Crystal record: Hf6VSiC4 (P-6m2)

This crystal was built from Ti6VSiC4 (P-6m2; itself made from Ti3C2Si by substitution) by replacing Ti by Hf.

r2SCAN: meta-GGA DFT (VASP), gave the structure
PBEsol: plane-wave DFT (GPAW), relaxed for itself
PET-OMat-S: machine-learned potential, relaxed for itself

Computing times, on virtual CPUs of a shared AMD EPYC server
Method | k-points | One run
r2SCAN (VASP) | 12×12×2 | not given
r2SCAN (GPAW) | 12×12×2 | 16 min on 8 CPUs
PBEsol (GPAW) | 12×12×2 | 8 min on 8 CPUs
rSCAN (VASP) | 12×12×2 | not given
PET-OMat-S | n/a | under 1 s on 1 CPU
One run is the wall time to compute the 12-atom cell from scratch, at fixed geometry with those k-points, plus any analysis of its bands, orbitals and charges, which differs between methods.

A machine-learned potential finds that this structure, once disturbed, distorts and gains at least 10 meV per atom. r2SCAN tends to overstate a metal's moments. The formation energy's elemental references include diamond-cubic C. The density of states is a broadened average over interpolated bands, and can be 20% or more from the value at the Fermi level itself. The spins were started parallel, and another order may lie lower.

data_Hf6VSiC4
_symmetry_space_group_name_H-M 'P-6m2'
_symmetry_Int_Tables_number 187
_cell_length_a 3.264
_cell_length_b 3.264
_cell_length_c 19.152
_cell_angle_alpha 90
_cell_angle_beta 90
_cell_angle_gamma 120
loop_
_atom_site_label
_atom_site_fract_x
_atom_site_fract_y
_atom_site_fract_z
C1 0.3333 0.6667 0.1708
C2 0.6667 0.3333 0.314
Si1 0 0 0
Hf1 0.6667 0.3333 0.1087
Hf2 0.3333 0.6667 0.38
Hf3 0 0 0.2439
V1 0 0 0.5

Property | r2SCAN | PBEsol | PET-OMat-S
Formation energy (eV/atom) | −0.831 | −0.712 | −0.715
Spin moment per atom (μB) | 0.12 | 0.09 | n/a
Volume per atom (Å³) | 14.73 | 14.48 | 14.77
Bulk modulus (GPa) | n/a | n/a | 160
Density of states within 0.4 eV of E_F (states/eV per atom) | 0.45 | 0.48 | n/a

It has no band gap in r2SCAN, and the states at the Fermi level are mainly V d and Hf d.

At 0 K, PET-OMat-S finds it unstable, with imaginary vibration in a supercell of 48 atoms (down to 43i cm⁻¹).